Computed properties of Ca2PtAuP2 (P-6m2)

Ca2PtAuP2 was modelled from Ca2PdAuP2 (P-6m2) by replacing Pd by Pt.

We optimised the atoms and lattice with plane-wave r2SCAN in our DFT code, keeping the symmetry. For comparison we relaxed it with the hybrid HSE06 (our DFT code), PBEsol (our DFT code) and the hybrid HISS+SOC (our DFT code).

Computing times, on virtual CPUs of a shared AMD EPYC server
Method | k-points | One run
r2SCAN (our DFT code) | 4×10×10 | 47 s on 1 CPU
r2SCAN (VASP) | 4×10×10 | not given
PBEsol (our DFT code) | 4×10×10 | 26 s on 1 CPU
LAK (VASP) | 4×10×10 | not given
HSE06 (our DFT code) | 3×8×8 | 78 s on 2 CPUs
HISS+SOC (our DFT code) | 3×8×8 | 2.3 min on 8 CPUs
One run is the wall time to compute the 6-atom cell from scratch, at fixed geometry with those k-points, plus any analysis of its bands, orbitals and charges, which differs between methods.

The formation energy's elemental references include orthorhombic P. HSE06 tends to make a metal's bands too wide and its moments too large, so a GGA is often nearer to measurement. HISS+SOC tends to make a metal's bands too wide and its moments too large, so a GGA is often nearer to measurement. HISS is a doubly range-separated hybrid on PBE, with exact exchange only at middle range. The density of states is a broadened average over interpolated bands, and can be 20% or more from the value at the Fermi level itself.

The crystal is hexagonal (P-6m2). Its primitive cell in extended XYZ format, in Å:
6
Lattice="-8.2849 0 0 0 -2.065 3.5768 0 2.065 3.5768" pbc="T T T"
P -4.142 0 4.769
P 0 0 2.385
Ca -6.279 0 0
Ca -2.006 0 0
Pt 0 0 4.769
Au -4.142 0 2.385

At 0 K, r2SCAN finds no imaginary vibration at the zone centre.

Property | Method and value
Formation energy (eV/atom) | r2SCAN gives −1.133, HSE06 gives −1.084, PBEsol gives −1.035
Volume per atom (Å³) | r2SCAN gives 20.40, HSE06 gives 20.47, PBEsol gives 19.94, HISS+SOC gives 20.31
Bulk modulus (GPa) | HSE06 gives 86, PBEsol gives 89, HISS+SOC gives 90
Density of states at E_F (states/eV per atom) | r2SCAN gives 0.24, HSE06 gives 0.16, PBEsol gives 0.27, HISS+SOC gives 0.16
Highest phonon at Γ (cm⁻¹) | r2SCAN gives 306, HSE06 gives 295, PBEsol gives 316, HISS+SOC gives 301

It has no band gap in r2SCAN, and the states at the Fermi level are mainly P p and Pt d. It has none in HSE06 or HISS+SOC either.